Relaxed structures: Mo2Pt3Au3

The amount of Zn in Mo2Pt3Au3 was varied, by putting it in place of one Au atom (next to 4 Au, 4 Mo and 4 Pt) in cells of 32 and 16 atoms. In each cell the atoms and the lattice relaxed.

Zn substituting for Au (next to 4 Au, 4 Mo and 4 Pt) in Mo2Pt3Au3 (P4mm), 8.33% Zn, relaxed in PBE (VASP):
{"group": "I4mm", "cell": {"a": 7.956, "c": 16.573}, "sites": [["Au", "2a", 0, 0, 0.9945], ["Au", "4b", 0, 0.5, 0.4935], ["Au", "8d", 0, 0.2477, 0.6248], ["Au", "8d", 0, 0.2513, 0.1271], ["Mo", "8c", 0.2449, 0.2449, 0.4927], ["Mo", "8c", 0.248, 0.248, 0.7544], ["Pt", "2a", 0, 0, 0.2564], ["Pt", "2a", 0, 0, 0.7621], ["Pt", "4b", 0, 0.5, 0.2591], ["Pt", "8d", 0, 0.2469, 0.3729], ["Pt", "8d", 0, 0.2524, 0.8741], ["Zn", "2a", 0, 0, 0.4977]]}

Zn substituting for Au (next to 4 Au, 4 Mo and 4 Pt) in Mo2Pt3Au3 (P4mm), 16.7% Zn, relaxed in PBE (VASP):
{"group": "I4mm", "cell": {"a": 5.605, "c": 16.608}, "sites": [["Au", "2a", 0, 0, 0.7429], ["Au", "8c", 0.2492, 0.2492, 0.3753], ["Mo", "4b", 0, 0.5, 0.0047], ["Mo", "4b", 0, 0.5, 0.2434], ["Pt", "2a", 0, 0, 0.0086], ["Pt", "2a", 0, 0, 0.509], ["Pt", "8c", 0.2497, 0.2497, 0.1238], ["Zn", "2a", 0, 0, 0.2468]]}
